Crystal record: Pt5ZnSe (P4/mmm)

Pt5ZnSe was built from Ni5ZnSe (P4/mmm) by replacing Ni by Pt.

How was it computed?
r2SCAN: meta-GGA DFT, gave the structure
PBEsol: plane-wave DFT, relaxed for itself

Computing times, on virtual CPUs of a shared AMD EPYC server
Method | k-points | One run
r2SCAN | 11×11×6 | 70 s on 1 CPU
PBEsol | 11×11×6 | 45 s on 1 CPU
r2SCAN+rVV10 | 11×11×6 | 39 s on 1 CPU
HSEsol | 9×9×5 | 36 s on 8 CPUs
HSE06 | 9×9×5 | 40 s on 8 CPUs
One run is the wall time to compute the 7-atom cell from scratch, at fixed geometry with those k-points, plus any analysis of its bands, orbitals and charges, which differs between methods.

The resistivity is only the part that phonons cause in a perfect, ordered crystal, by the Boltzmann equation with harmonic phonons and no thermal expansion. In tests, half of 74 compounds measured 1.1 to 2 times r2SCAN's value, or 1.2 to 2.1 times PBEsol's, in part from their defects. A quarter measured more, carbides often several times as much, and a few about a third less than was computed. Spin-orbit coupling is left out, and can matter with Pt: in tests with Ta, W, Re, Ir and Pt, leaving it out put the resistivity 4 to 36% low. The mean over directions is the inverse of the mean conductivity, and is near a polycrystal's value.

Where are the atoms?
The crystal is tetragonal (P4/mmm). Its primitive cell in POSCAR format:
Pt5ZnSe
1.0
3.9207 0 0
0 3.9207 0
0 0 7.3061
Pt Zn Se
5 1 1
Direct
0 0 0
0 0.5 0.2642
0 0.5 0.7358
0.5 0 0.2642
0.5 0 0.7358
0.5 0.5 0
0 0 0.5

What does the calculation predict?
Property | Method and value
Formation energy (eV/atom) | r2SCAN gives −0.199, PBEsol gives −0.165
Volume per atom (Å³) | r2SCAN gives 16.04, PBEsol gives 15.76
Resistivity from phonons at 300 K (mean over directions), in μΩ cm | PBEsol gives 37.7
Bulk modulus (GPa) | PBEsol gives 193

It has no band gap in r2SCAN, and the states at the Fermi level are mainly Pt d. It has none in HSEsol or HSE06 either.

What is known of its stability?
At 0 K, PBEsol finds no imaginary vibration in a supercell of 126 atoms, though the machine-learned potential SevenNet-l3i5 finds it unstable, with imaginary vibration in a supercell of 28 atoms (down to 31i cm⁻¹).